YTaO4 (I41/a)

This crystal was modelled from YVO4 (I41/a) by replacing V by Ta.

The geometry is from PBEsol (VASP, 520 eV cutoff) under symmetry constraints. Single-point runs followed with G0W0@PBE (VASP) and r2SCAN+rVV10 (VASP). Values from the machine-learned potential PET-OMAD-S follow a separate relaxation.

Computing times, on virtual CPUs of a shared Intel Xeon server
Method | k-points | One run
PBEsol (VASP) | 5×5×5 | 1.7 min on 1 CPU
r2SCAN+rVV10 (VASP) | 5×5×5 | 5.7 min on 1 CPU
HSE06 (VASP) | 3×3×3 | 4 min on 6 CPUs
G0W0@PBE (VASP) | 2×2×2 | 7.2 min on 12 CPUs
PET-OMAD-S | n/a | under 1 s on 1 CPU
One run is the wall time to compute the 12-atom cell from scratch, at fixed geometry with those k-points, plus any analysis of its bands, orbitals and charges, which differs between methods.

A machine-learned potential finds that this structure, once disturbed, distorts and gains at least 12 meV per atom. The G0W0@PBE gap is rough, as its k-mesh is coarse.

{"space_group": "I41/a (No. 88, origin choice 1)", "abc_angstrom": [5.175, 5.175, 10.849], "angles": [90, 90, 90], "sites": [["O", "16f", 0.2476, 0.3158, 0.1574], ["Ta", "4a", 0, 0, 0], ["Y", "4b", 0, 0, 0.5]]}

Y has 8 O at 2.32 to 2.35 Å; Ta has 4 O at 1.89 Å.

Property | Method and value
Band gap (eV) | PBEsol gives 4.30, G0W0@PBE gives 6.09, r2SCAN+rVV10 gives 4.83
Formation energy (eV/atom) | PBEsol gives −3.352
Volume per atom (Å³) | PBEsol gives 12.11, PET-OMAD-S gives 12.10
Mean static permittivity | PBEsol gives 24.4
Harmonic-mean electron mass (m_e) | PBEsol gives 1.782, r2SCAN+rVV10 gives 1.866
Harmonic-mean hole mass (m_e) | r2SCAN+rVV10 gives 1.99
Mean electronic permittivity | PBEsol gives 4.69

In PBEsol the gap is indirect; the valence edge is mainly O p; the conduction edge is mainly Ta d.

A sample of this composition has been made, with a cell that fits P2/c (Lepple et al., 2020).

At 0 K, PBEsol finds it unstable against strain.